Relaxed structures from a DFT study of interstitial Ta in HfO2 (P21/c)

They can include metastable forms and reference structures, such as a clean host or a free molecule. Learned potentials proposed many of the starting structures, and made any amorphous part.

A periodic cell (Hf24O48Ta, charge +3), relaxed in r2SCAN:
73
Lattice="5.9776 -5.1817 -5.2301 5.9776 5.1817 -5.2301 3.3847 0 10.4407" pbc="T T T"
O 8.593 1.008 -7.065
Hf 10.388 -0.235 -6.905
Hf 7.246 -2.965 -6.321
O 9.075 -1.762 -6.039
Ta 7.874 -0.186 -5.529
O 10.805 1.184 -5.378
O 11.337 -1.307 -5.132
O 6.194 3.856 -5.13
O 6.261 -1.389 -5.012
O 8.073 -3.522 -4.456
O 8.063 1.587 -4.477
Hf 9.794 -2.473 -4.117
Hf 9.778 2.768 -4.143
Hf 11.936 0.174 -3.72
O 8.543 -0.816 -3.634
Hf 6.625 0.196 -3.37
O 5.337 -3.888 -2.774
O 10.362 1.292 -2.736
O 5.155 1.404 -2.636
O 10.821 -1.364 -2.507
O 5.859 3.81 -2.544
O 5.685 -1.383 -2.427
O 7.599 -4.375 -1.83
O 2.451 0.811 -1.819
O 12.681 0.857 -1.849
O 7.578 0.829 -1.702
Hf 14.359 -0.231 -1.56
Hf 4.142 -0.241 -1.461
Hf 9.338 -0.199 -1.512
Hf 6.419 -2.863 -1.119
Hf 6.423 2.384 -1.014
O 8.154 -1.785 -0.935
O 8.153 3.419 -0.81
O 2.988 -1.7 -0.749
O 4.846 1.21 -0.062
O 9.971 1.222 -0.13
O 5.35 -1.313 0.13
O 10.428 -1.287 0.168
O 7.121 -3.494 0.754
O 7.158 1.711 0.844
O 12.286 1.677 0.776
Hf 8.816 -2.471 0.951
Hf 8.873 2.81 1.077
Hf 0.943 0.156 1.495
Hf 6.005 0.166 1.51
Hf 11.088 0.225 1.493
O 2.618 -0.946 1.809
O 7.833 -0.896 1.787
O 12.843 -0.885 1.787
O 7.683 4.312 1.782
O 9.542 -3.733 2.458
O 4.439 1.28 2.501
O 9.575 1.383 2.476
O 4.944 -1.374 2.716
O 9.984 3.921 2.687
O 10.287 -1.073 3.097
O 6.722 0.845 3.399
Hf 3.348 -0.269 3.689
Hf 8.365 -0.233 3.672
Hf 5.549 -2.823 4.125
Hf 5.541 2.342 4.127
Hf 10.63 2.507 4.074
O 7.302 -1.76 4.423
O 7.27 3.424 4.393
O 9.106 -4.006 5.08
O 9.257 1.086 5.09
O 3.984 1.22 5.086
O 4.491 -1.288 5.325
O 6.322 1.678 5.986
Hf 7.98 -2.416 6.305
Hf 7.986 2.802 6.291
Hf 5.133 0.192 6.712
O 6.836 -0.901 7.036

A periodic cell (Hf24O48Ta, charge +3, atomic moments summing to 1.7 μB), relaxed in r2SCAN:
73
Lattice="5.9776 -5.1817 -5.2301 5.9776 5.1817 -5.2301 3.3847 0 10.4407" pbc="T T T"
O 8.567 0.97 -7.074
Hf 10.376 -0.199 -6.827
Hf 7.232 -3.003 -6.325
O 9.031 -1.82 -6.102
Ta 7.865 -0.221 -5.603
O 10.881 1.241 -5.37
O 11.313 -1.293 -5.126
O 6.191 3.848 -5.117
O 6.262 -1.416 -4.982
O 8.075 -3.554 -4.466
O 8.096 1.565 -4.511
Hf 9.774 -2.468 -4.127
Hf 9.777 2.762 -4.149
Hf 11.947 0.19 -3.725
O 8.505 -0.863 -3.615
Hf 6.652 0.195 -3.377
O 5.338 -3.868 -2.753
O 10.368 1.296 -2.744
O 5.175 1.385 -2.647
O 10.821 -1.36 -2.515
O 5.847 3.813 -2.52
O 5.7 -1.351 -2.416
O 7.611 -4.356 -1.832
O 2.439 0.779 -1.82
O 12.677 0.858 -1.846
O 7.597 0.862 -1.744
Hf 14.348 -0.234 -1.561
Hf 4.142 -0.239 -1.458
Hf 9.351 -0.2 -1.524
Hf 6.442 -2.842 -1.11
Hf 6.415 2.398 -1.017
O 8.165 -1.754 -0.907
O 2.996 -1.726 -0.772
O 8.143 3.437 -0.799
O 4.846 1.223 -0.075
O 9.967 1.224 -0.137
O 5.344 -1.292 0.133
O 10.448 -1.282 0.154
O 7.164 -3.49 0.764
O 7.162 1.706 0.831
O 12.276 1.688 0.778
Hf 8.839 -2.453 0.975
Hf 8.87 2.807 1.077
Hf 0.928 0.153 1.517
Hf 5.998 0.175 1.51
Hf 11.091 0.225 1.477
O 2.608 -0.957 1.811
O 7.821 -0.889 1.791
O 12.851 -0.855 1.797
O 7.671 4.297 1.789
O 9.534 -3.76 2.459
O 4.436 1.29 2.495
O 9.583 1.382 2.484
O 4.942 -1.368 2.72
O 9.98 3.92 2.69
O 10.255 -1.121 3.061
O 6.723 0.85 3.405
Hf 3.347 -0.264 3.688
Hf 8.356 -0.239 3.676
Hf 5.547 -2.817 4.124
Hf 5.539 2.348 4.125
Hf 10.614 2.537 4.086
O 7.306 -1.768 4.422
O 7.271 3.424 4.407
O 9.087 -4.026 5.094
O 9.283 1.076 5.08
O 3.992 1.225 5.085
O 4.488 -1.29 5.327
O 6.318 1.688 6
Hf 7.982 -2.424 6.317
Hf 7.964 2.829 6.319
Hf 5.135 0.187 6.707
O 6.851 -0.893 7.026

A periodic cell (Hf24O48Ta, charge +1), relaxed in r2SCAN:
73
Lattice="5.9776 -5.1817 -5.2301 5.9776 5.1817 -5.2301 3.3847 0 10.4407" pbc="T T T"
O 8.524 0.99 -7.11
Hf 10.16 -0.19 -6.757
Hf 7.319 -2.81 -6.334
Hf 7.292 2.397 -6.31
O 8.977 -1.649 -5.977
O 10.862 1.27 -5.353
O 6.227 -1.278 -5.12
O 11.352 -1.195 -5.107
O 6.157 3.905 -5.097
O 8.07 1.563 -4.546
O 8.135 -3.563 -4.385
Hf 9.823 -2.233 -4.138
Hf 9.73 2.596 -4.142
Hf 6.87 0.192 -3.723
Hf 12.048 0.23 -3.688
O 8.58 -0.876 -3.371
O 8.273 3.964 -3.216
O 5.339 1.333 -2.793
O 5.254 -3.844 -2.732
O 10.475 1.32 -2.68
O 5.826 -1.361 -2.545
O 10.916 -1.292 -2.489
O 5.698 3.854 -2.469
O 7.651 0.931 -1.854
O 2.566 0.954 -1.87
O 7.586 -4.279 -1.83
O 12.779 0.915 -1.824
Hf 4.29 -0.183 -1.672
Hf 9.332 -0.204 -1.503
Hf 14.445 -0.213 -1.523
Hf 6.44 -2.783 -1.085
Hf 6.482 2.411 -1.106
O 8.134 -1.68 -0.78
O 8.119 3.533 -0.684
O 2.927 -1.511 -0.624
O 4.911 1.361 -0.184
O 9.987 1.277 -0.117
O 10.471 -1.256 0.106
O 5.282 -1.188 0.085
O 12.315 1.687 0.716
O 7.197 -3.448 0.788
O 7.26 1.752 0.763
Ta 3.615 0.043 0.931
Hf 8.936 -2.391 1.077
Hf 8.945 2.828 1.102
Hf 11.12 0.231 1.502
Hf 6.202 0.272 1.546
Hf 0.777 0.152 1.575
O 7.788 -0.914 1.837
O 12.8 -0.885 1.809
O 7.744 4.312 1.843
O 4.473 1.403 2.423
O 9.57 -3.851 2.491
O 9.559 1.332 2.493
O 4.759 -1.208 2.579
O 10.085 -1.339 2.732
O 10.056 3.868 2.726
O 6.797 0.892 3.42
Hf 3.279 -0.223 3.747
Hf 8.516 -0.223 3.711
Hf 5.583 -2.791 4.132
Hf 5.581 2.38 4.122
O 7.281 -1.692 4.405
O 7.26 3.481 4.418
O 9.159 -3.922 5.102
O 3.998 1.263 5.099
O 9.118 1.262 5.078
O 4.524 -1.26 5.312
O 6.315 1.693 5.987
Hf 8.036 -2.396 6.274
Hf 7.994 2.8 6.296
Hf 5.14 0.217 6.737
O 6.819 -0.947 7.028

A periodic cell (Hf24O48Ta, charge +1, atomic moments summing to 1.6 μB), relaxed in r2SCAN:
73
Lattice="5.9776 -5.1817 -5.2301 5.9776 5.1817 -5.2301 3.3847 0 10.4407" pbc="T T T"
O 8.64 1.054 -7.128
Hf 10.359 -0.203 -6.853
Hf 7.281 -2.963 -6.305
O 9.148 -1.953 -6.141
Ta 8.02 -0.251 -5.625
O 10.917 1.253 -5.367
O 11.366 -1.305 -5.106
O 6.201 3.892 -5.13
O 6.228 -1.339 -5.03
O 8.041 1.573 -4.502
O 8.066 -3.522 -4.425
Hf 9.777 2.765 -4.162
Hf 9.799 -2.466 -4.133
Hf 11.966 0.191 -3.729
O 8.526 -0.88 -3.583
Hf 6.657 0.212 -3.479
O 5.375 -3.858 -2.767
O 10.377 1.295 -2.758
O 5.162 1.371 -2.598
O 10.846 -1.355 -2.507
O 5.882 3.787 -2.538
O 5.718 -1.359 -2.428
O 7.625 -4.364 -1.817
O 2.423 0.728 -1.78
O 7.599 0.857 -1.766
O 12.702 0.864 -1.849
Hf 4.158 -0.257 -1.452
Hf 9.344 -0.197 -1.534
Hf 14.39 -0.24 -1.544
Hf 6.458 -2.842 -1.112
Hf 6.411 2.372 -1.027
O 8.172 -1.744 -0.878
O 2.994 -1.738 -0.751
O 8.155 3.429 -0.799
O 9.987 1.235 -0.144
O 4.875 1.19 -0.041
O 5.363 -1.303 0.147
O 10.449 -1.268 0.151
O 7.196 -3.489 0.774
O 7.19 1.688 0.831
O 12.294 1.715 0.759
Hf 8.865 -2.43 1.01
Hf 8.889 2.803 1.077
Hf 0.92 0.153 1.51
Hf 11.135 0.233 1.487
Hf 6.041 0.167 1.551
O 2.624 -0.946 1.813
O 7.84 -0.894 1.835
O 12.873 -0.817 1.771
O 7.692 4.296 1.793
O 9.546 -3.771 2.474
O 4.455 1.291 2.51
O 9.558 1.348 2.488
O 4.948 -1.369 2.723
O 9.982 3.872 2.689
O 10.312 -1.151 3.007
O 6.75 0.855 3.433
Hf 3.356 -0.264 3.696
Hf 8.484 -0.184 3.741
Hf 5.588 -2.807 4.123
Hf 5.56 2.347 4.147
Hf 10.599 2.419 4.126
O 7.32 -1.735 4.416
O 7.256 3.456 4.416
O 9.094 -3.999 5.1
O 3.989 1.221 5.093
O 8.969 1.274 5.216
O 4.499 -1.283 5.329
O 6.259 1.739 6.059
Hf 8.011 -2.4 6.303
Hf 7.998 2.794 6.327
Hf 5.136 0.183 6.736
O 6.856 -0.885 7.033

A periodic cell (Hf24O48Ta, charge -1), relaxed in r2SCAN:
73
Lattice="5.9776 -5.1817 -5.2301 5.9776 5.1817 -5.2301 3.3847 0 10.4407" pbc="T T T"
O 8.455 0.906 -7.029
Hf 10.185 -0.177 -6.734
Hf 7.294 -2.831 -6.262
Hf 7.305 2.406 -6.279
O 9 -1.682 -6.025
O 10.872 1.262 -5.324
O 6.209 -1.217 -5.198
O 11.382 -1.198 -5.127
O 6.074 3.863 -5.087
O 8.093 1.76 -4.471
O 7.889 -3.192 -4.225
Hf 9.782 -2.244 -4.162
Hf 6.941 0.245 -3.799
Hf 6.7 -5.007 -3.667
Hf 12.024 0.233 -3.706
O 8.698 -0.7 -3.47
O 5.395 1.33 -2.821
O 5.178 -3.805 -2.681
O 5.964 -1.393 -2.655
O 10.484 1.319 -2.704
O 10.922 -1.406 -2.502
O 5.69 3.814 -2.461
O 7.564 -4.428 -1.787
O 7.624 0.854 -1.822
O 12.765 0.866 -1.81
Hf 4.454 -0.239 -1.731
O 2.67 0.909 -1.735
Hf 9.344 -0.203 -1.54
Hf 14.468 -0.228 -1.514
Hf 6.486 -2.835 -1.151
Hf 6.455 2.367 -1.096
O 8.265 -1.798 -0.884
O 3.064 -1.593 -0.764
O 8.164 3.422 -0.78
O 4.863 1.328 -0.207
O 5.645 -1.336 -0.05
O 9.967 1.247 -0.116
O 10.494 -1.251 0.116
Ta 3.071 0.273 0.403
O 7.24 -3.503 0.784
O 7.141 1.704 0.797
O 12.278 1.726 0.795
Hf 3.914 -2.337 1.045
Hf 8.923 -2.38 1.065
Hf 8.863 2.769 1.091
Hf 5.905 0.127 1.444
Hf 11.111 0.225 1.524
O 7.716 -0.909 1.771
O 12.817 -0.851 1.8
O 7.747 4.29 1.833
O 2.426 -1.055 1.894
O 4.187 1.195 2.27
O 9.609 -3.886 2.506
O 9.526 1.33 2.48
O 10.025 -1.356 2.703
O 10.082 3.852 2.747
O 4.93 -1.359 2.752
O 6.654 0.861 3.362
Hf 8.435 -0.22 3.642
Hf 3.32 -0.263 3.711
Hf 5.58 -2.832 4.144
Hf 5.588 2.37 4.15
O 7.266 -1.707 4.392
O 7.246 3.451 4.419
O 9.116 1.261 5.049
O 8.995 -3.895 5.102
O 4.019 1.225 5.07
O 4.477 -1.271 5.368
O 6.294 1.694 6.042
Hf 8.075 -2.394 6.254
Hf 7.986 2.798 6.324
Hf 5.148 0.165 6.754
O 6.883 -0.89 6.985

A periodic cell (Hf24O48Ta, charge +5), relaxed in r2SCAN:
73
Lattice="5.9776 -5.1817 -5.2301 5.9776 5.1817 -5.2301 3.3847 0 10.4407" pbc="T T T"
O 8.486 0.878 -7.105
Hf 10.115 -0.274 -6.807
O 9.044 -1.759 -6.049
O 10.697 1.155 -5.27
O 11.437 -1.241 -5.21
O 6.162 3.806 -5.181
O 6.426 -1.517 -4.745
O 7.981 1.745 -4.472
O 8.121 -3.478 -4.405
Hf 10.071 -2.41 -4.329
Hf 9.626 2.824 -4.069
Hf 6.768 0.381 -3.774
Hf 11.987 0.152 -3.636
O 8.608 -0.963 -3.476
Ta 7.443 -2.388 -2.955
O 5.468 -3.694 -2.8
O 5.28 1.359 -2.782
O 10.385 1.344 -2.722
O 10.896 -1.314 -2.57
O 5.76 3.879 -2.56
O 5.891 -1.3 -2.351
O 7.629 -4.094 -1.942
O 7.664 0.897 -1.923
O 2.479 0.872 -1.809
O 12.718 0.866 -1.823
Hf 14.425 -0.25 -1.576
Hf 4.132 -0.202 -1.545
Hf 9.38 -0.127 -1.529
Hf 6.523 2.391 -1.167
O 8.099 -1.803 -1.094
O 8.171 3.519 -0.868
O 3.04 -1.744 -0.814
Hf 6.126 -2.832 -0.668
O 4.917 1.241 -0.193
O 9.978 1.281 -0.155
O 10.38 -1.257 0.062
O 5.249 -1.272 0.19
O 7.171 1.747 0.729
O 12.252 1.703 0.735
O 7.172 -3.476 0.839
Hf 8.902 2.827 1.034
Hf 8.945 -2.421 1.076
Hf 0.772 0.001 1.435
Hf 6.013 0.234 1.477
Hf 11.08 0.213 1.473
O 7.721 -0.866 1.643
O 12.808 -0.876 1.754
O 2.544 -0.831 1.806
O 7.725 4.307 1.777
O 9.552 -3.843 2.45
O 9.533 1.337 2.427
O 4.421 1.375 2.431
O 4.884 -1.301 2.717
O 10.004 -1.335 2.744
O 10.045 3.848 2.674
O 6.704 0.877 3.328
Hf 8.386 -0.154 3.531
Hf 3.38 -0.183 3.677
Hf 10.675 2.364 4.039
Hf 5.564 -2.782 4.079
Hf 10.65 -2.829 4.065
Hf 5.533 2.381 4.091
O 7.392 -1.73 4.359
O 7.237 3.446 4.369
O 9.095 1.131 5.024
O 9.176 -4.01 5.061
O 3.949 1.272 5.073
O 4.513 -1.242 5.296
O 6.259 1.694 5.963
Hf 7.894 -2.403 6.229
Hf 7.924 2.778 6.236
Hf 5.116 0.189 6.709
O 6.901 -0.857 7.019

A periodic cell (Hf24O48Ta, atomic moments summing to 0.8 μB), relaxed in r2SCAN:
73
Lattice="5.9776 -5.1817 -5.2301 5.9776 5.1817 -5.2301 3.3847 0 10.4407" pbc="T T T"
O 8.467 0.913 -7.041
Hf 10.181 -0.181 -6.733
Hf 7.283 -2.768 -6.302
Hf 7.297 2.385 -6.291
O 9 -1.684 -6.034
O 10.872 1.26 -5.331
O 6.211 -1.211 -5.199
O 11.371 -1.205 -5.126
O 6.127 3.894 -5.095
O 8.101 1.737 -4.481
O 7.909 -3.205 -4.267
Hf 9.779 -2.255 -4.154
Hf 6.944 0.242 -3.791
Hf 12.027 0.22 -3.709
Hf 6.71 -4.999 -3.626
O 8.689 -0.717 -3.465
O 5.379 1.332 -2.81
O 5.199 -3.808 -2.69
O 5.939 -1.393 -2.653
O 10.482 1.304 -2.706
O 10.918 -1.419 -2.499
O 5.708 3.827 -2.467
O 7.577 -4.419 -1.788
O 7.616 0.852 -1.821
O 12.767 0.866 -1.813
Hf 4.446 -0.236 -1.735
O 2.609 0.877 -1.694
Hf 9.343 -0.206 -1.538
Hf 14.458 -0.225 -1.522
Hf 6.491 -2.829 -1.139
Hf 6.455 2.37 -1.087
O 8.253 -1.791 -0.878
O 8.16 3.428 -0.78
O 3.06 -1.588 -0.737
O 4.84 1.331 -0.202
O 5.603 -1.332 -0.053
O 9.973 1.25 -0.118
O 10.491 -1.249 0.118
Ta 3.051 0.223 0.401
O 7.232 -3.499 0.784
O 7.136 1.703 0.794
O 12.296 1.721 0.785
Hf 3.911 -2.381 1.065
Hf 8.912 -2.373 1.064
Hf 8.866 2.769 1.088
Hf 5.904 0.135 1.446
Hf 11.117 0.23 1.516
O 7.709 -0.9 1.771
O 12.825 -0.85 1.798
O 7.748 4.289 1.831
O 2.444 -1.081 1.898
O 4.17 1.172 2.26
O 9.608 -3.865 2.498
O 9.528 1.335 2.481
O 4.928 -1.369 2.746
O 10.022 -1.334 2.7
O 10.076 3.855 2.748
O 6.639 0.865 3.366
Hf 8.421 -0.203 3.637
Hf 3.336 -0.264 3.723
Hf 5.583 -2.833 4.14
Hf 5.595 2.382 4.172
O 7.276 -1.71 4.388
O 7.265 3.455 4.426
O 9.066 -3.901 5.094
O 4.026 1.228 5.072
O 9.114 1.274 5.053
O 4.481 -1.273 5.366
O 6.303 1.706 6.065
Hf 8.07 -2.39 6.241
Hf 8.007 2.81 6.316
Hf 5.138 0.17 6.751
O 6.88 -0.889 6.988

A periodic cell (Hf24O48Ta, charge +2, atomic moments summing to 0.8 μB), relaxed in r2SCAN:
73
Lattice="5.9776 -5.1817 -5.2301 5.9776 5.1817 -5.2301 3.3847 0 10.4407" pbc="T T T"
O 8.59 1.045 -7.114
Hf 10.313 -0.209 -6.831
Hf 7.254 -2.983 -6.309
Hf 7.254 2.499 -6.348
O 9.069 -1.868 -6.107
Ta 7.879 -0.199 -5.598
O 10.876 1.243 -5.37
O 11.323 -1.296 -5.115
O 6.19 3.852 -5.116
O 6.242 -1.422 -5.012
O 8.091 1.597 -4.49
O 8.063 -3.546 -4.445
Hf 9.776 2.77 -4.151
Hf 9.766 -2.456 -4.133
Hf 11.942 0.187 -3.727
O 8.503 -0.867 -3.597
Hf 6.665 0.191 -3.425
O 5.337 -3.875 -2.76
O 10.37 1.297 -2.743
O 5.163 1.387 -2.644
O 10.824 -1.356 -2.509
O 5.838 3.811 -2.522
O 5.697 -1.367 -2.428
O 7.61 -4.361 -1.824
O 2.437 0.768 -1.814
O 12.684 0.856 -1.849
O 7.585 0.857 -1.733
Hf 14.362 -0.24 -1.555
Hf 4.157 -0.235 -1.467
Hf 9.331 -0.199 -1.529
Hf 6.431 -2.85 -1.117
Hf 6.403 2.392 -1.028
O 8.163 -1.764 -0.904
O 3 -1.696 -0.751
O 8.14 3.433 -0.802
O 4.848 1.215 -0.067
O 9.965 1.225 -0.139
O 5.359 -1.292 0.134
O 10.443 -1.281 0.154
O 7.163 -3.492 0.766
O 7.16 1.709 0.835
O 12.281 1.684 0.756
Hf 8.84 -2.453 0.978
Hf 8.869 2.806 1.077
Hf 0.913 0.147 1.52
Hf 6.004 0.179 1.515
Hf 11.095 0.232 1.481
O 2.609 -0.949 1.819
O 7.825 -0.891 1.796
O 12.842 -0.861 1.783
O 7.676 4.301 1.787
O 9.54 -3.757 2.464
O 4.439 1.292 2.498
O 9.563 1.371 2.479
O 4.942 -1.365 2.719
O 9.979 3.905 2.688
O 10.276 -1.114 3.053
O 6.729 0.847 3.409
Hf 3.344 -0.265 3.689
Hf 8.382 -0.238 3.686
Hf 5.551 -2.82 4.12
Hf 5.541 2.346 4.127
O 7.296 -1.76 4.417
O 7.269 3.423 4.403
O 9.088 -4.031 5.095
O 9.259 1.093 5.102
O 3.989 1.223 5.088
O 4.485 -1.29 5.326
O 6.315 1.686 6.001
Hf 7.992 -2.422 6.312
Hf 7.98 2.814 6.32
Hf 5.135 0.184 6.716
O 6.841 -0.903 7.028

A periodic cell (Hf24O48Ta, charge +4, atomic moments summing to 0.9 μB), relaxed in r2SCAN:
73
Lattice="5.9776 -5.1817 -5.2301 5.9776 5.1817 -5.2301 3.3847 0 10.4407" pbc="T T T"
O 8.485 0.879 -7.104
Hf 10.131 -0.254 -6.8
O 9.042 -1.746 -6.051
O 10.712 1.159 -5.282
O 11.427 -1.247 -5.201
O 6.166 3.811 -5.177
O 6.435 -1.516 -4.763
O 7.995 1.74 -4.477
O 8.125 -3.529 -4.418
Hf 10.034 -2.399 -4.316
Hf 9.668 2.804 -4.098
Hf 6.782 0.374 -3.763
Hf 11.983 0.17 -3.653
O 8.611 -0.939 -3.452
Ta 7.396 -2.401 -2.939
O 5.447 -3.699 -2.783
O 5.281 1.38 -2.782
O 10.388 1.341 -2.719
O 10.9 -1.317 -2.565
O 5.761 3.885 -2.554
O 5.838 -1.239 -2.402
O 7.64 -4.172 -1.934
O 7.656 0.903 -1.908
O 2.479 0.879 -1.823
O 12.714 0.859 -1.816
Hf 14.424 -0.247 -1.574
Hf 4.141 -0.203 -1.547
Hf 9.37 -0.143 -1.533
Hf 6.509 2.395 -1.162
O 8.1 -1.793 -1.06
O 8.17 3.508 -0.858
Hf 6.184 -2.823 -0.751
O 3.033 -1.737 -0.826
O 4.906 1.253 -0.192
O 9.978 1.277 -0.151
O 10.388 -1.258 0.066
O 5.256 -1.261 0.166
O 7.169 1.745 0.735
O 12.257 1.709 0.742
O 7.166 -3.468 0.851
Hf 8.898 2.826 1.037
Hf 8.927 -2.423 1.07
Hf 0.807 0.015 1.441
Hf 6.004 0.228 1.468
Hf 11.082 0.215 1.477
O 7.724 -0.856 1.652
O 2.553 -0.886 1.804
O 12.81 -0.87 1.753
O 7.722 4.31 1.776
O 9.531 1.338 2.432
O 4.42 1.369 2.429
O 9.544 -3.841 2.452
O 4.901 -1.31 2.71
O 10.005 -1.334 2.746
O 10.039 3.849 2.676
O 6.704 0.874 3.331
Hf 8.389 -0.158 3.539
Hf 3.371 -0.195 3.666
Hf 10.678 2.366 4.047
Hf 5.563 -2.788 4.083
Hf 10.655 -2.83 4.075
Hf 5.532 2.379 4.091
O 7.389 -1.73 4.364
O 7.242 3.441 4.366
O 9.098 1.131 5.031
O 9.166 -4.007 5.066
O 3.951 1.268 5.07
O 4.511 -1.247 5.297
O 6.262 1.699 5.964
Hf 7.904 -2.389 6.243
Hf 7.932 2.789 6.242
Hf 5.109 0.195 6.708
O 6.875 -0.856 7.01

A periodic cell (Hf24O48Ta, charge +5), relaxed in r2SCAN:
73
Lattice="5.9776 -5.1817 -5.2301 5.9776 5.1817 -5.2301 3.3847 0 10.4407" pbc="T T T"
O 8.49 0.859 -6.951
Hf 10.195 -0.238 -6.774
Hf 7.307 -2.842 -6.337
O 9.037 -1.76 -6.031
O 10.945 1.264 -5.477
O 6.227 -1.298 -5.15
O 11.284 -1.254 -5.105
O 6.285 3.893 -5.14
O 8.034 -3.534 -4.431
O 8.107 1.779 -4.197
Hf 9.677 -2.4 -4.128
Hf 6.819 0.106 -3.779
Hf 12.075 0.191 -3.755
O 8.548 -0.899 -3.375
O 10.335 1.346 -2.925
O 5.344 -3.903 -2.787
O 5.306 1.296 -2.734
O 5.819 -1.368 -2.589
O 10.932 -1.349 -2.518
O 5.81 3.787 -2.499
Ta 8.73 2.348 -2.334
O 7.687 -4.371 -1.877
O 12.693 0.847 -1.88
O 2.505 0.86 -1.853
O 7.577 0.93 -1.817
Hf 4.219 -0.174 -1.67
Hf 14.475 -0.202 -1.572
Hf 9.436 -0.408 -1.516
Hf 6.571 -2.846 -1.229
Hf 6.12 2.392 -0.96
O 3.057 -1.712 -0.888
O 8.076 3.461 -0.897
O 8.231 -1.778 -0.837
O 9.761 1.503 -0.561
O 5.526 -1.165 -0.052
O 4.757 1.22 -0.084
O 10.497 -1.147 0.118
Hf 4.122 -2.333 0.624
O 7.187 -3.446 0.747
O 7.154 1.75 0.752
O 12.191 1.715 0.759
Hf 8.917 -2.382 1.102
Hf 8.935 2.81 1.074
Hf 0.874 0.166 1.485
Hf 6.084 0.248 1.519
Hf 11.21 0.143 1.607
O 7.751 4.303 1.732
O 7.734 -0.88 1.794
O 12.892 -0.889 1.812
O 2.619 -1.119 1.877
O 9.589 1.32 2.393
O 9.547 -3.863 2.467
O 4.469 1.316 2.498
O 4.841 -1.423 2.691
O 10.064 -1.353 2.712
O 10.04 3.828 2.688
O 6.789 0.869 3.388
Hf 8.513 -0.227 3.663
Hf 3.489 -0.015 3.717
Hf 5.708 -2.78 4.116
Hf 5.69 2.394 4.135
Hf 10.654 2.41 4.064
O 7.341 -1.723 4.395
O 7.357 3.476 4.407
O 9.103 -3.96 5.076
O 9.216 1.243 5.075
O 4.068 1.356 5.113
O 4.432 -1.192 5.294
O 6.376 1.721 5.999
Hf 8.042 -2.421 6.28
Hf 8.079 2.785 6.28
Hf 5.163 0.232 6.712
O 6.866 -0.891 6.962

A periodic cell (Hf24O48Ta, charge +4, atomic moments summing to 0.9 μB), relaxed in r2SCAN:
73
Lattice="5.9776 -5.1817 -5.2301 5.9776 5.1817 -5.2301 3.3847 0 10.4407" pbc="T T T"
O 8.509 0.87 -7.049
Hf 10.22 -0.173 -6.686
Hf 7.365 2.362 -6.305
O 8.922 -1.802 -6.128
Ta 7.057 -2.839 -5.918
O 10.832 1.25 -5.301
O 11.249 -1.282 -5.084
O 6.301 3.922 -5.121
O 6.165 -1.322 -4.983
O 8.018 1.726 -4.395
O 7.996 -3.466 -4.333
Hf 4.911 2.759 -4.241
Hf 9.785 -2.42 -4.075
Hf 9.753 2.797 -4.104
Hf 6.869 0.202 -3.652
Hf 11.939 0.195 -3.67
O 8.58 -0.881 -3.458
O 10.391 1.314 -2.709
O 5.265 1.351 -2.702
O 5.27 -3.867 -2.647
O 5.793 3.84 -2.481
O 10.867 -1.355 -2.406
O 5.756 -1.329 -2.437
O 2.478 0.941 -1.774
O 7.571 0.85 -1.805
O 12.733 0.866 -1.81
O 7.599 -4.331 -1.75
Hf 9.261 -0.194 -1.576
Hf 14.378 -0.28 -1.524
Hf 4.213 -0.217 -1.459
Hf 6.418 -2.807 -1.06
Hf 6.397 2.353 -1.053
O 3.053 -1.723 -0.772
O 8.227 -1.749 -0.77
O 8.104 3.424 -0.783
O 9.962 1.136 -0.112
O 4.806 1.25 -0.066
O 5.359 -1.268 0.154
O 10.641 -1.495 0.496
O 7.136 -3.497 0.824
O 7.127 1.675 0.813
O 12.252 1.718 0.82
Hf 8.763 -2.41 1.109
Hf 8.798 2.761 1.093
Hf 11.038 0.35 1.529
Hf 5.958 0.184 1.562
Hf 0.885 0.139 1.662
O 2.61 -0.875 1.849
O 12.874 -0.938 1.832
O 7.691 4.29 1.829
O 7.717 -0.882 1.865
Hf 11.659 -2.437 2.351
O 9.667 -3.741 2.548
O 4.408 1.324 2.542
O 9.527 1.345 2.512
O 10.003 3.843 2.737
O 4.915 -1.353 2.765
O 10.042 -1.291 2.93
O 6.72 0.87 3.448
Hf 3.328 -0.258 3.746
Hf 8.379 -0.219 3.74
Hf 5.559 -2.832 4.135
Hf 5.534 2.328 4.169
O 7.274 -1.738 4.492
O 7.307 3.412 4.466
O 9.153 1.212 5.115
O 9.006 -4.014 5.2
O 4.033 1.159 5.17
O 4.438 -1.383 5.352
O 6.4 1.611 6.079
Hf 7.941 -2.392 6.433
Hf 5.052 -0.016 6.748
O 6.798 -0.904 7.111
